Relaxed structures: WMo3S6Se2

One point defect at a time was put into WMo3S6Se2: Se-on-S antisite (site 4 of 6); Mo vacancy (site 2 of 3); O interstitial. The perfect cell has 36 atoms. Its lattice was held, and the atoms relaxed.

A neutral Se-on-S antisite (site 4 of 6) in WMo3S6Se2 (P3m1), 36-atom cell, relaxed in PBE+D3(BJ) (VASP):
{"group": "P31m", "cell": {"a": 5.509, "c": 24.514}, "sites": [["Mo", "1a", 0, 0, 0.3763], ["Mo", "1a", 0, 0, 0.8742], ["Mo", "2b", "1/3", "2/3", 0.3765], ["Mo", "2b", "1/3", "2/3", 0.8742], ["Mo", "3c", 0, 0.3333, 0.6204], ["S", "1a", 0, 0, 0.5576], ["S", "2b", "1/3", "2/3", 0.1915], ["S", "2b", "1/3", "2/3", 0.5576], ["S", "3c", 0, 0.3331, 0.4399], ["S", "3c", 0, 0.3332, 0.9376], ["S", "3c", 0, 0.3334, 0.8108], ["S", "3c", 0, 0.3342, 0.3131], ["Se", "1a", 0, 0, 0.0583], ["Se", "1a", 0, 0, 0.1983], ["Se", "1a", 0, 0, 0.6907], ["Se", "2b", "1/3", "2/3", 0.057], ["Se", "2b", "1/3", "2/3", 0.6907], ["W", "3c", 0, 0.3365, 0.1281]]}

A neutral Mo vacancy (site 2 of 3) in WMo3S6Se2 (P3m1), 36-atom cell, spin-polarized, relaxed in PBE+D3(BJ) (VASP):
{"group": "P31m", "cell": {"a": 5.509, "c": 24.514}, "sites": [["Mo", "2b", "1/3", "2/3", 0.6128], ["Mo", "3c", 0, 0.6663, 0.3762], ["Mo", "3c", 0, 0.6665, 0.8759], ["S", "1a", 0, 0, 0.3129], ["S", "1a", 0, 0, 0.4394], ["S", "1a", 0, 0, 0.8122], ["S", "1a", 0, 0, 0.9392], ["S", "2b", "1/3", "2/3", 0.3128], ["S", "2b", "1/3", "2/3", 0.4397], ["S", "2b", "1/3", "2/3", 0.8123], ["S", "2b", "1/3", "2/3", 0.9393], ["S", "3c", 0, 0.666, 0.5553], ["S", "3c", 0, 0.6667, 0.1946], ["Se", "3c", 0, 0.6648, 0.687], ["Se", "3c", 0, 0.6667, 0.0605], ["W", "1a", 0, 0, 0.1313], ["W", "2b", "1/3", "2/3", 0.1313]]}

A neutral O interstitial in WMo3S6Se2 (P3m1), 36-atom cell, relaxed in PBE+D3(BJ) (VASP) (doubtful: the cells may differ in a second way, such as a distortion that only some of them made, so their differences needn't come from the stated change):
{"group": "P31m", "cell": {"a": 5.509, "c": 24.514}, "sites": [["Mo", "1a", 0, 0, 0.3683], ["Mo", "2b", "1/3", "2/3", 0.3681], ["Mo", "3c", 0, 0.3225, 0.6044], ["Mo", "3c", 0, 0.6574, 0.8893], ["O", "1a", 0, 0, 0.6485], ["S", "1a", 0, 0, 0.5382], ["S", "1a", 0, 0, 0.8292], ["S", "1a", 0, 0, 0.9509], ["S", "2b", "1/3", "2/3", 0.5433], ["S", "2b", "1/3", "2/3", 0.8248], ["S", "2b", "1/3", "2/3", 0.9532], ["S", "3c", 0, 0.3331, 0.3053], ["S", "3c", 0, 0.3341, 0.4313], ["S", "3c", 0, 0.6665, 0.198], ["Se", "1a", 0, 0, 0.7418], ["Se", "2b", "1/3", "2/3", 0.6755], ["Se", "3c", 0, 0.667, 0.0646], ["W", "1a", 0, 0, 0.1351], ["W", "2b", "1/3", "2/3", 0.135]]}
